Sr3Ni3SbAs2 (I41md)

The starting structure is that of CaPtAs (I41md), with Pt replaced by Ni, Ca replaced by Sr, and the As on one of its sites replaced by Sb.

VASP relaxed the atoms and the lattice in PBE, with PBE PAW potentials (Ni_pv, As, Sr_sv, Sb), a 520 eV cutoff, Gaussian smearing of 0.1 eV and 6×6×6 k-points along the computed cell's own vectors. The spins are collinear and spin–orbit coupling is left out, so no moment has an orbital part. An atom's moment is the part within a sphere round it, so the atoms' moments needn't add up to the cell's.

Computing times, on virtual CPUs of a shared Intel Xeon server
Method | k-points | Work | Runs | Total CPU time
PBE (VASP) | 6×6×6 | 1 cell of 18 atoms, relaxed | 5 | 7.3 h
A total includes any relaxation, mostly from another method's geometry, and further runs for band edges, spin states, other properties or references, whose cells and meshes can differ.

The PBE formation energy is against the pure elements, each relaxed by the same method, and has no fitted corrections. In a test on known compounds, such values lay typically 0.05 eV per atom from measured enthalpies, and over 0.18 in one case of ten. It doesn't show whether the crystal is stable against other compounds.

The crystal is tetragonal, I41md (No. 109), with a = 4.333 Å, c = 43.503 Å. These and the sites are of the conventional cell, and the computed one has 18 atoms.

Element | Site | Position | Spin moment in PBE (μB)
Ni | 4a | 0, 0, 0.3881 | 0.00
Ni | 4a | 0, 0, 0.2184 | 0.00
Ni | 4a | 0, 0, 0.0575 | 0.00
As | 4a | 0, 0, 0.4428 | 0.00
As | 4a | 0, 0, 0.1117 | 0.00
Sr | 4a | 0, 0, 0.7467 | 0.00
Sr | 4a | 0, 0, 0.9159 | 0.00
Sr | 4a | 0, 0, 0.5859 | 0.00
Sb | 4a | 0, 0, 0.2770 | 0.00

Net spin moment of the 18-atom cell: PBE gives 0.00 μB
Formation energy: PBE gives −0.708 eV/atom
Volume: PBE gives 22.69 Å³ per atom

In PBE the state given has no atom with a moment of 0.1 μB or more, and no gap or one of under 0.1 eV. Its spins started with sizes of 1.5 μB on Ni. The crystal was first relaxed from a start with parallel spins, and two other patterns of signs were then tried at that geometry. Both ended with much the same moments as the first. An order that wasn't tried may lie lower. The relaxation kept the symmetry of the atoms and their starting spins. Any distortions of under 0.02 Å were then averaged out.